Relaxed structures from a DFT study of Bi on Pb's site in Pb2ZrTiO6 (R3m)

They can include metastable forms and reference structures, such as a clean host or a free molecule. Learned potentials proposed many of the starting structures, and made any amorphous part.

A periodic cell (BiO78Pb25Ti13Zr13, charge -1), relaxed in r2SCAN:
130
Lattice="11.4679 -3.3105 4.7477 8.6009 1.6552 -9.4954 2.867 8.2762 9.4954" pbc="T T T"
O 10.165 2.571 -7.019
Ti 8.654 1.656 -6.172
O 7.041 0.867 -5.379
O 15.687 0.756 -5.27
O 12.798 0.908 -5.321
O 9.872 0.654 -5.156
O 8.425 3.261 -5.166
Pb 11.513 3.302 -4.872
Zr 17.277 -0.062 -3.882
Zr 11.498 -0.022 -3.85
Zr 8.615 4.948 -3.835
O 18.949 -0.779 -2.984
O 13.069 -0.825 -2.872
O 5.612 1.714 -2.86
O 17.119 1.697 -2.868
O 15.797 -0.979 -2.826
O 11.342 1.701 -2.808
O 12.864 3.99 -2.836
O 7.071 4.053 -2.82
O 10.134 4.138 -2.815
Pb 14.419 1.645 -2.451
Pb 8.713 1.683 -2.429
Pb 11.513 6.665 -2.435
Ti 14.323 -1.662 -1.492
Ti 5.735 3.304 -1.481
Ti 11.499 3.317 -1.505
Ti 17.224 3.281 -1.503
O 3.187 -0.003 -0.654
O 8.737 -0.021 -0.563
O 14.39 -0.026 -0.554
O 15.719 2.528 -0.574
O 4.239 2.56 -0.556
O 17.257 4.944 -0.586
O 11.601 4.997 -0.56
O 9.917 7.294 -0.558
O 12.826 7.677 -0.566
O 7.111 2.393 -0.549
O 12.86 2.416 -0.546
O 18.581 2.42 -0.549
O 10.006 2.554 -0.545
Pb 5.67 0.029 -0.056
Pb 11.46 0.049 -0.05
Pb 17.286 -0.025 -0.034
Pb 14.339 4.925 -0.042
Pb 8.603 5.013 -0.028
Zr 2.711 1.486 0.88
Zr 14.343 1.643 0.878
Zr 8.572 1.665 0.883
Zr 11.463 6.616 0.872
Zr 17.191 6.609 0.861
O 4.443 0.852 1.832
O 2.796 3.366 1.817
O 18.728 5.768 1.845
O 11.558 8.467 1.82
O 11.342 -1.542 1.867
O 7.151 0.682 1.928
O 12.845 0.719 1.876
O 15.851 0.811 1.908
O 10.167 0.883 1.857
O 8.557 3.414 1.888
O 14.247 3.417 1.872
O 19.933 3.395 1.881
O 10.007 5.714 1.899
O 15.707 5.69 1.877
O 7.295 5.823 1.866
O 13.03 5.85 1.863
Pb 8.583 -1.64 2.313
Pb 14.485 -1.618 2.269
Pb 5.561 3.196 2.271
Pb 11.404 3.275 2.298
Pb 17.263 3.293 2.302
Pb 14.339 8.126 2.32
Pb 8.526 8.222 2.319
Ti 5.72 -0.038 3.247
Ti 11.47 -0.013 3.219
Ti 20.065 4.949 3.248
Ti 8.562 4.919 3.263
Ti 14.34 4.909 3.255
O 9.937 -0.737 4.143
O 12.863 -0.818 4.191
O 5.735 1.632 4.176
O 17.233 1.636 4.208
O 11.493 1.66 4.164
O 4.217 3.983 4.164
O 9.97 4.061 4.189
O 15.727 4.086 4.191
O 7.098 4.196 4.195
O 12.847 4.21 4.19
O 18.562 4.16 4.159
O 8.63 6.596 4.175
O 14.378 6.61 4.169
O 19.946 6.602 4.165
Pb 14.35 1.453 4.689
Pb 8.609 1.594 4.705
Pb 5.781 6.647 4.679
Pb 11.541 6.569 4.706
Pb 17.297 6.573 4.702
Zr 5.727 3.294 5.624
Zr 11.487 3.261 5.617
Zr 17.162 3.275 5.636
Zr 8.658 8.246 5.607
O 7.258 2.447 6.612
O 9.953 2.357 6.611
O 5.564 5.042 6.639
O 11.353 5.018 6.627
O 17.154 5.042 6.623
O 7.155 7.242 6.565
O 4.448 7.518 6.633
O 10.211 7.465 6.618
O 15.704 2.34 6.669
O 12.984 2.437 6.669
O 12.926 7.206 6.653
Pb 8.697 4.892 7.025
Pb 11.538 -0.061 7.084
Pb 14.311 4.968 7.075
Ti 5.808 6.606 7.939
Ti 14.319 1.642 7.99
Ti 11.479 6.612 8.007
O 12.866 0.763 8.931
O 7.116 5.679 8.913
O 12.845 5.661 8.938
O 18.544 5.659 8.948
O 10.003 5.825 8.913
O 15.702 5.82 8.905
O 14.371 3.243 8.975
Pb 11.47 3.322 9.46
Bi 3.1 8.202 9.501
Zr 14.336 4.968 10.405
O 12.827 3.978 11.361
O 8.496 6.698 11.386

A periodic cell (BiO36Pb11Ti6Zr6, charge -1), relaxed in r2SCAN:
60
Lattice="5.7339 -6.621 -4.7477 -2.867 8.2762 -4.7477 5.7339 6.621 4.7477" pbc="T T T"
O 4.115 2.48 -7.714
O 2.992 -0.009 -7.384
Ti 2.777 1.681 -6.226
O 5.733 -1.642 -5.322
O 4.427 0.932 -5.308
O 3.03 3.334 -5.305
O 1.387 5.707 -5.252
O 7.149 5.765 -5.273
O 4.31 5.862 -5.252
O 1.54 0.88 -5.029
Pb 5.596 3.279 -4.806
Zr 5.71 0.004 -3.876
Zr 2.818 5.01 -3.868
Zr 8.547 5.06 -3.917
O 7.235 -0.904 -2.862
O 4.387 4.046 -2.873
O 4.34 8.939 -2.924
O 4.229 -0.925 -2.844
O 5.742 1.737 -2.839
O 1.438 3.928 -2.822
O 7.209 4.007 -2.775
O 2.932 6.676 -2.778
O 1.547 9.051 -2.802
Pb 8.438 1.826 -2.59
O 7.105 8.88 -2.608
Pb 5.935 -3.256 -2.453
Pb 2.841 1.895 -2.482
Pb -0.227 6.644 -2.505
Pb 5.551 6.857 -2.515
Ti -0.141 3.364 -1.564
Ti 2.918 -1.562 -1.528
Ti 8.658 -1.632 -1.506
Ti 5.739 3.358 -1.47
Ti 2.827 8.303 -1.474
O 9.544 2.981 -0.817
O 8.676 0.02 -0.614
O 1.394 2.373 -0.551
O 4.362 12.32 -0.56
O 2.98 -0.034 -0.508
O 7.001 2.347 -0.473
O 4.229 2.563 -0.541
O 5.809 4.936 -0.493
O 1.532 7.448 -0.462
O 4.356 7.42 -0.529
O 2.979 9.894 -0.501
Pb 5.636 10.218 -0.314
Bi 0.006 0.551 -0.153
Pb 8.536 5.08 -0.17
Pb 5.885 0.119 -0.051
Pb 2.856 5.031 -0.049
Zr 8.776 1.727 0.764
Zr 2.945 1.647 0.871
Zr 5.734 6.685 0.907
O 4.525 10.805 1.739
O 4.238 5.577 1.828
O 2.726 3.35 1.934
O 8.584 3.325 1.933
O 7.199 5.644 1.948
Pb 5.92 3.505 2.217
O 5.536 8.202 2.229

A periodic cell (BiO36Pb11Ti6Zr6, charge +3), relaxed in r2SCAN:
60
Lattice="5.7339 -6.621 -4.7477 -2.867 8.2762 -4.7477 5.7339 6.621 4.7477" pbc="T T T"
O 4.013 2.656 -7.749
Ti 2.876 1.632 -6.239
O 4.338 0.933 -5.305
O 2.695 3.347 -5.327
O 7.151 5.812 -5.319
O 5.823 -1.79 -5.151
O 4.273 5.889 -5.246
O 1.363 5.97 -5.17
O 4.757 -4.353 -5.064
Pb 0.093 3.331 -4.918
Pb 5.838 3.325 -4.801
Zr 5.689 -0.08 -3.921
Zr 2.869 4.96 -3.877
Zr 8.569 5.043 -3.925
O 5.842 1.774 -2.903
O 7.046 4.196 -2.856
O 2.872 6.715 -2.853
O 8.659 6.787 -2.874
O 7.134 8.933 -2.867
O 3.037 -3.219 -2.835
O 7.265 -0.736 -2.795
Pb 3.104 1.689 -2.755
O 0.085 1.832 -2.827
O 4.35 4.064 -2.833
O 1.293 4.161 -2.782
O 4.201 9.108 -2.796
O 4.132 -0.646 -2.733
O 1.414 8.968 -2.725
Pb 5.8 -3.398 -2.574
Pb 8.315 1.61 -2.607
Pb 0.211 6.694 -2.537
Pb 5.677 6.675 -2.482
Ti -0.197 3.417 -1.667
Ti 2.878 -1.781 -1.611
Ti 8.556 -1.614 -1.499
Ti 5.708 3.375 -1.51
Ti 2.894 8.347 -1.472
O 1.891 1.057 -0.803
O 4.305 2.456 -0.559
O 7.272 2.611 -0.583
O 4.32 12.272 -0.594
O 8.617 0.039 -0.532
O 5.771 4.967 -0.525
O 1.51 7.336 -0.522
O 4.332 7.44 -0.537
O 7.24 7.394 -0.505
O 2.779 9.853 -0.403
O 2.737 -0.088 -0.329
Pb 8.346 5.017 -0.197
Pb 5.749 -0.171 -0.139
Pb 2.875 5.18 -0.11
Bi 11.304 0.174 0.101
Zr 8.506 1.668 0.845
Zr 3.019 1.727 0.94
Zr 5.713 6.717 0.934
O 2.703 3.452 1.878
O 7.164 5.615 1.899
O 4.243 5.715 1.899
O 4.207 10.72 2.099
Pb 5.708 3.594 2.252

A periodic cell (BiO36Pb11Ti6Zr6, charge +3), relaxed in HSE06:
60
Lattice="5.7339 -6.621 -4.7477 -2.867 8.2762 -4.7477 5.7339 6.621 4.7477" pbc="T T T"
O 4.262 2.494 -7.751
Ti 2.817 1.647 -6.198
O 5.709 -1.585 -5.363
O 4.328 0.911 -5.323
O 2.916 3.329 -5.338
O 7.144 5.775 -5.31
O 4.296 5.883 -5.283
O 1.364 5.928 -5.157
O 5.783 -4.297 -4.991
Pb 5.675 3.229 -4.764
Pb 3.074 8.06 -4.837
Bi -2.631 8.219 -4.595
Zr 5.749 -0.08 -3.917
Zr 2.858 4.915 -3.878
Zr 8.519 4.938 -3.931
O -1.263 4.254 -2.95
O 7.358 9.039 -2.959
O 5.719 1.728 -2.877
O 4.446 4.123 -2.917
O 8.74 6.748 -2.919
O 4.164 -0.766 -2.807
O 7.279 -0.787 -2.84
O 7.129 4.067 -2.822
O 3.007 6.68 -2.849
O 1.606 9.007 -2.778
O 4.344 9.008 -2.787
O 1.534 4.018 -2.629
Pb 5.936 -3.428 -2.515
Pb 3.129 1.526 -2.539
Pb 8.411 1.493 -2.522
Pb 5.57 6.525 -2.489
Pb -0.091 6.672 -2.453
Ti -0.025 3.504 -1.825
Ti 2.926 -1.682 -1.483
Ti 8.633 -1.657 -1.49
Ti 5.792 3.332 -1.488
Ti 2.865 8.246 -1.469
O 8.582 -0.004 -0.568
O 2.623 0.143 -0.577
O 4.233 2.526 -0.608
O 5.715 4.936 -0.564
O 4.352 7.434 -0.555
O 4.249 12.527 -0.585
O 7.22 2.519 -0.545
O 10.112 2.553 -0.522
O 7.228 7.447 -0.543
O 1.517 7.474 -0.486
O 3.047 9.896 -0.497
Pb 5.491 9.837 -0.299
Pb 2.978 5.003 -0.05
Pb 8.533 4.972 -0.016
Zr 3.151 1.614 0.917
Zr 8.588 1.623 0.909
Zr 5.738 6.704 0.899
O 2.714 3.385 1.813
O 7.199 5.68 1.83
O 5.689 8.457 1.822
O 4.25 5.7 1.882
O 8.604 3.394 1.97
Pb 5.883 3.571 2.249

A periodic cell (BiO36Pb11Ti6Zr6, charge +1), relaxed in HSE06:
60
Lattice="5.7339 -6.621 -4.7477 -2.867 8.2762 -4.7477 5.7339 6.621 4.7477" pbc="T T T"
O 4.258 2.413 -7.698
Ti 2.855 1.655 -6.193
O 5.758 -1.665 -5.322
O 4.309 0.825 -5.339
O 2.921 3.299 -5.347
O 4.278 5.836 -5.32
O 7.133 5.815 -5.265
O 1.367 5.814 -5.248
Pb 3.042 8.241 -4.77
Pb 5.716 3.298 -4.739
Bi -2.595 8.195 -4.594
Zr 5.686 0.003 -3.858
Zr 8.604 4.904 -3.892
Zr 2.87 4.958 -3.878
O 8.719 6.74 -2.959
O 7.351 8.992 -2.968
O 7.199 -0.901 -2.895
O 5.763 1.746 -2.877
O 4.421 4.093 -2.902
O 2.932 6.684 -2.852
O 1.563 9.03 -2.852
O 4.297 8.991 -2.887
O 4.175 -0.884 -2.837
O 1.411 4.028 -2.85
O 7.133 4.056 -2.845
Pb 5.976 -3.259 -2.48
Pb 2.767 1.712 -2.416
Pb 8.523 1.657 -2.418
Pb 0.015 6.568 -2.421
Pb 5.625 6.624 -2.445
Ti 2.934 -1.656 -1.488
Ti 8.672 -1.653 -1.476
Ti -0.016 3.291 -1.467
Ti 5.739 3.314 -1.484
Ti 2.857 8.28 -1.49
O 2.698 -0.001 -0.553
O 8.538 0.009 -0.595
O 4.279 2.483 -0.593
O 10.003 2.511 -0.581
O 5.741 4.947 -0.581
O 4.306 7.43 -0.577
O 7.203 7.447 -0.573
O 2.949 9.929 -0.576
O 4.228 12.515 -0.581
O 1.377 2.448 -0.539
O 7.138 2.475 -0.543
O 1.48 7.432 -0.548
Pb 2.79 5.03 -0.026
Pb 8.529 4.955 -0.009
Pb 5.727 9.912 0.015
Zr 8.677 1.643 0.882
Zr 3.012 1.679 0.874
Zr 5.689 6.615 0.875
O 7.195 5.7 1.834
O 2.768 3.375 1.912
O 8.511 3.375 1.92
O 4.189 5.713 1.883
O 5.739 8.359 1.876
O 4.432 10.739 1.853
Pb 5.941 3.387 2.281

A periodic cell (BiO36Pb11Ti6Zr6, charge -1), relaxed in HSE06:
60
Lattice="5.7339 -6.621 -4.7477 -2.867 8.2762 -4.7477 5.7339 6.621 4.7477" pbc="T T T"
O 4.204 2.176 -7.696
O 3.069 -0.237 -7.041
Ti 2.876 1.595 -6.132
O 5.611 -1.599 -5.377
O 2.876 3.333 -5.358
O 7.058 5.471 -5.424
O 4.344 5.768 -5.301
O 1.551 5.879 -5.314
O 4.312 0.971 -5.111
Pb 3.074 -1.643 -4.984
Pb 5.724 3.397 -4.786
Pb 2.741 8.171 -4.802
Bi 8.389 8.1 -4.715
Zr 5.838 0 -3.868
Zr 2.831 4.924 -3.879
Zr 8.536 5.172 -3.919
O 4.294 -0.903 -2.904
O 7.117 4.01 -2.883
O 1.289 4.134 -2.864
O 4.379 4.07 -2.885
O 2.929 6.696 -2.866
O 7.289 8.892 -2.927
O 4.325 8.981 -2.859
O 1.543 9.102 -2.897
O 7.283 -0.979 -2.847
O 5.675 1.673 -2.742
Pb 8.76 1.976 -2.551
Pb 3.186 1.546 -2.515
Pb -0.143 6.512 -2.476
Pb 5.641 -3.26 -2.417
Pb 5.587 6.716 -2.417
Ti 2.827 -1.725 -1.562
Ti 8.569 -1.673 -1.531
Ti 0.075 3.27 -1.527
Ti 5.8 3.317 -1.47
Ti 2.858 8.243 -1.473
O 3.055 0.015 -0.615
O 9.96 2.647 -0.587
O 5.738 4.975 -0.568
O 2.958 9.884 -0.59
O 8.828 -0.13 -0.514
O 7.168 2.483 -0.507
O 1.442 2.629 -0.531
O 4.311 2.565 -0.534
O 4.313 7.43 -0.545
O 1.471 7.469 -0.529
O 7.169 7.512 -0.453
O 4.463 12.411 -0.43
Pb 5.564 9.93 -0.078
Pb 3.008 4.809 -0.045
Zr 2.746 1.537 0.801
Zr 8.601 1.652 0.849
Zr 5.805 6.576 0.949
O 2.899 3.291 1.819
O 4.301 10.652 1.781
O 4.302 5.601 1.887
O 5.637 8.381 1.888
O 8.743 3.291 2.021
O 7.287 5.717 1.978
Pb 5.448 3.087 2.183

A periodic cell (BiO36Pb11Ti6Zr6, net moment 1 μB), relaxed in HSE06:
60
Lattice="5.7339 -6.621 -4.7477 -2.867 8.2762 -4.7477 5.7339 6.621 4.7477" pbc="T T T"
O 4.224 2.422 -7.689
Ti 2.852 1.65 -6.209
O 4.344 0.818 -5.369
O 5.795 -1.649 -5.344
O 2.981 3.283 -5.312
O 4.266 5.841 -5.324
O 1.413 5.718 -5.249
O 7.072 5.765 -5.231
Pb 0.037 3.298 -4.722
Pb 5.689 3.31 -4.742
Bi -2.461 8.097 -4.68
Zr 5.709 0.013 -3.879
Zr 8.6 4.899 -3.868
Zr 2.868 4.969 -3.871
O 4.231 -0.881 -2.91
O 7.241 -0.851 -2.9
O 5.742 1.763 -2.891
O 1.417 4.019 -2.854
O 4.449 4.126 -2.89
O 8.669 6.752 -2.941
O 4.265 8.994 -2.905
O 7.138 4.047 -2.816
O 2.918 6.695 -2.849
O 1.552 9.044 -2.84
O 7.289 9.036 -2.822
Pb 5.908 -3.297 -2.434
Pb 8.514 1.631 -2.404
Pb 2.773 1.66 -2.394
Pb 0.048 6.576 -2.407
Pb 5.671 6.596 -2.427
Ti 2.947 -1.701 -1.534
Ti 8.673 -1.676 -1.472
Ti -0.002 3.286 -1.466
Ti 5.74 3.308 -1.483
Ti 2.885 8.288 -1.496
O 8.537 -0.003 -0.58
O 7.116 2.425 -0.569
O 4.279 2.474 -0.58
O 10.006 2.524 -0.572
O 5.75 4.94 -0.557
O 1.503 7.445 -0.568
O 4.328 7.434 -0.577
O 2.979 9.942 -0.576
O 2.616 0.065 -0.498
O 1.391 2.502 -0.533
O 7.224 7.432 -0.542
O 4.105 12.605 -0.527
Pb 5.911 -0.023 -0.028
Pb 2.782 5.006 -0.009
Pb 8.578 4.951 0.005
Zr 8.715 1.599 0.88
Zr 2.993 1.684 0.893
Zr 5.698 6.608 0.885
O 7.219 5.735 1.848
O 4.447 10.753 1.85
O 8.458 3.345 1.856
O 2.753 3.401 1.914
O 4.223 5.703 1.911
O 5.752 8.357 1.889
Pb 5.962 3.355 2.287

A periodic cell (BiO36Pb11Ti6Zr6, charge +3), relaxed in DD-RSH-CAM:
60
Lattice="5.7339 -6.621 -4.7477 -2.867 8.2762 -4.7477 5.7339 6.621 4.7477" pbc="T T T"
O 4.267 2.507 -7.776
Ti 2.812 1.646 -6.188
O 5.698 -1.577 -5.373
O 4.325 0.91 -5.337
O 2.928 3.327 -5.347
O 7.159 5.79 -5.324
O 4.309 5.872 -5.296
O 1.385 5.919 -5.188
O 5.775 -4.28 -5.016
Pb 3.088 8.034 -4.817
Pb 5.662 3.225 -4.743
Bi -2.645 8.237 -4.577
Zr 5.754 -0.084 -3.917
Zr 2.849 4.904 -3.869
Zr 8.504 4.947 -3.927
O 7.379 9.05 -2.972
O 7.281 -0.8 -2.855
O 5.714 1.726 -2.881
O 4.43 4.104 -2.911
O 3.017 6.677 -2.857
O 8.738 6.768 -2.931
O 4.155 -0.757 -2.823
O 7.101 4.07 -2.838
O 1.621 8.998 -2.771
O 4.354 9.005 -2.794
O 1.48 4.047 -2.671
Pb 5.957 -3.441 -2.502
Pb 3.161 1.5 -2.515
Pb 8.402 1.485 -2.503
Pb 5.562 6.519 -2.462
Pb -0.09 6.662 -2.432
Ti -0.053 3.513 -1.827
Ti 2.933 -1.679 -1.473
Ti 8.637 -1.659 -1.487
Ti 5.794 3.332 -1.479
Ti 2.865 8.254 -1.466
O 8.57 -0.004 -0.578
O 2.668 0.13 -0.569
O 4.255 2.51 -0.6
O 7.226 2.516 -0.558
O 5.715 4.93 -0.567
O 4.348 7.431 -0.561
O 4.268 12.513 -0.59
O 10.114 2.555 -0.53
O 1.517 7.466 -0.5
O 7.224 7.458 -0.542
O 3.045 9.889 -0.487
Pb 5.47 9.843 -0.281
Pb 2.988 4.995 -0.014
Pb 8.528 4.976 0.007
Zr 3.177 1.607 0.931
Zr 8.595 1.626 0.915
Zr 5.739 6.715 0.905
O 2.739 3.382 1.812
O 7.192 5.689 1.834
O 5.661 8.475 1.806
O 4.432 10.869 1.801
O 4.243 5.705 1.869
O 8.591 3.41 1.951
Pb 5.889 3.589 2.272

A periodic cell (BiO36Pb11Ti6Zr6, charge +1), relaxed in DD-RSH-CAM:
60
Lattice="5.7339 -6.621 -4.7477 -2.867 8.2762 -4.7477 5.7339 6.621 4.7477" pbc="T T T"
O 4.255 2.412 -7.711
Ti 2.852 1.654 -6.186
O 5.748 -1.672 -5.326
O 4.304 0.822 -5.343
O 2.919 3.29 -5.344
O 1.376 5.818 -5.263
O 4.29 5.826 -5.329
O 7.142 5.818 -5.28
Pb 3.047 8.245 -4.752
Pb -0.006 3.296 -4.711
Pb 5.714 3.301 -4.722
Bi -2.612 8.204 -4.572
Zr 5.681 0.002 -3.855
Zr 8.599 4.899 -3.896
Zr 2.867 4.961 -3.876
O 8.721 6.747 -2.976
O 7.361 8.994 -2.971
O 7.195 -0.901 -2.903
O 5.752 1.748 -2.886
O 1.396 4.042 -2.866
O 4.41 4.091 -2.902
O 7.122 4.058 -2.858
O 2.935 6.692 -2.869
O 1.571 9.034 -2.855
O 4.299 9.006 -2.893
O 4.175 -0.882 -2.84
Pb 5.976 -3.259 -2.453
Pb 2.759 1.706 -2.391
Pb 8.53 1.651 -2.389
Pb 0.022 6.562 -2.383
Pb 5.625 6.615 -2.426
Ti 2.938 -1.656 -1.489
Ti 8.681 -1.654 -1.478
Ti -0.019 3.29 -1.473
Ti 5.736 3.316 -1.489
Ti 2.856 8.279 -1.492
O 2.707 -0.009 -0.552
O 8.548 0.001 -0.594
O 1.379 2.453 -0.559
O 4.287 2.479 -0.592
O 7.141 2.48 -0.562
O 10.015 2.502 -0.583
O 5.738 4.944 -0.587
O 1.481 7.432 -0.563
O 4.307 7.426 -0.588
O 7.199 7.448 -0.585
O 2.94 9.919 -0.575
O 4.248 12.498 -0.584
Pb 2.783 5.029 -0.005
Pb 8.527 4.963 0.017
Zr 8.686 1.644 0.879
Zr 3.019 1.681 0.877
Zr 5.685 6.615 0.885
O 7.191 5.703 1.829
O 2.77 3.382 1.899
O 8.517 3.381 1.901
O 4.183 5.718 1.877
O 5.736 8.364 1.863
O 4.419 10.733 1.852
Pb 5.94 3.389 2.309

A periodic cell (BiO36Pb11Ti6Zr6, charge -1), relaxed in DD-RSH-CAM:
60
Lattice="5.7339 -6.621 -4.7477 -2.867 8.2762 -4.7477 5.7339 6.621 4.7477" pbc="T T T"
O 4.189 2.194 -7.693
O 3.075 -0.228 -7.055
Ti 2.88 1.59 -6.129
O 5.616 -1.609 -5.376
O 7.058 5.48 -5.424
O 2.876 3.316 -5.348
O 4.34 5.758 -5.323
O 1.539 5.858 -5.324
O 4.318 0.95 -5.133
Pb 3.097 -1.63 -4.966
Pb 5.725 3.408 -4.763
Pb 2.739 8.166 -4.773
Bi 8.364 8.118 -4.704
Zr 5.852 0.002 -3.86
Zr 2.825 4.918 -3.872
Zr 8.536 5.177 -3.914
O 4.301 -0.886 -2.9
O 7.112 4.027 -2.886
O 1.288 4.13 -2.863
O 4.382 4.083 -2.893
O 2.921 6.701 -2.883
O 7.28 8.903 -2.929
O 4.313 8.991 -2.879
O 1.538 9.095 -2.906
O 7.295 -0.978 -2.849
O 5.685 1.691 -2.771
Pb 3.205 1.537 -2.487
Pb 8.766 1.993 -2.532
Pb 2.568 11.347 -2.536
Pb 5.644 -3.268 -2.384
Pb -0.157 6.514 -2.44
Pb 5.597 6.717 -2.389
Ti 2.819 -1.727 -1.557
Ti 8.571 -1.67 -1.529
Ti 0.085 3.268 -1.524
Ti 5.803 3.322 -1.472
Ti 2.854 8.233 -1.477
O 3.043 0.002 -0.607
O 4.324 2.548 -0.56
O 9.962 2.65 -0.605
O 5.73 4.969 -0.567
O 4.315 7.435 -0.567
O 2.941 9.87 -0.607
O 8.827 -0.141 -0.512
O 7.177 2.489 -0.529
O 1.447 2.621 -0.537
O 1.477 7.45 -0.54
O 7.174 7.496 -0.466
O 4.45 12.402 -0.451
Pb 5.554 9.935 -0.055
Pb 3.021 4.802 -0.022
Zr 2.737 1.528 0.803
Zr 8.589 1.663 0.854
Zr 5.814 6.574 0.96
O 2.919 3.29 1.803
O 4.3 10.656 1.772
O 4.3 5.612 1.883
O 5.639 8.389 1.876
O 8.737 3.31 1.999
O 7.292 5.726 1.98

A periodic cell (BiO36Pb11Ti6Zr6, net moment 1 μB), relaxed in DD-RSH-CAM:
60
Lattice="5.7339 -6.621 -4.7477 -2.867 8.2762 -4.7477 5.7339 6.621 4.7477" pbc="T T T"
O 4.233 2.419 -7.698
Ti 2.851 1.651 -6.215
O 5.781 -1.652 -5.353
O 4.339 0.821 -5.375
O 2.974 3.278 -5.321
O 1.441 5.724 -5.27
O 4.283 5.829 -5.327
O 7.085 5.779 -5.249
Pb 3.051 8.26 -4.755
Pb 0.032 3.294 -4.702
Pb 5.679 3.313 -4.723
Bi -2.428 8.076 -4.664
Zr 5.701 0.016 -3.875
Zr 8.595 4.893 -3.871
Zr 2.86 4.974 -3.871
O 4.225 -0.877 -2.921
O 7.233 -0.854 -2.909
O 5.741 1.766 -2.898
O 1.399 4.031 -2.868
O 4.432 4.114 -2.892
O 2.927 6.7 -2.861
O 8.681 6.746 -2.948
O 4.268 9 -2.909
O 7.115 4.057 -2.833
O 7.3 9.03 -2.832
O 1.565 9.051 -2.844
Pb 5.903 -3.292 -2.399
Pb 8.51 1.634 -2.376
Pb 2.772 1.672 -2.368
Pb 0.043 6.578 -2.377
Pb 5.669 6.594 -2.396
Ti 2.947 -1.696 -1.532
Ti 8.674 -1.677 -1.473
Ti -0.008 3.288 -1.469
Ti 5.734 3.308 -1.488
Ti 2.885 8.285 -1.499
O 8.535 -0.003 -0.583
O 7.116 2.435 -0.586
O 1.394 2.514 -0.552
O 4.281 2.475 -0.581
O 10.013 2.512 -0.577
O 5.744 4.939 -0.568
O 1.499 7.443 -0.584
O 4.325 7.435 -0.581
O 7.224 7.432 -0.558
O 2.967 9.933 -0.58
O 2.619 0.075 -0.498
O 4.113 12.588 -0.523
Pb 2.777 5.005 0.014
Pb 8.572 4.95 0.026
Zr 8.724 1.597 0.888
Zr 3.003 1.685 0.899
Zr 5.698 6.604 0.887
O 8.468 3.345 1.849
O 7.212 5.726 1.844
O 4.427 10.732 1.848
O 2.767 3.408 1.905
O 4.214 5.713 1.907
O 5.759 8.358 1.881
Pb 5.97 3.349 2.312
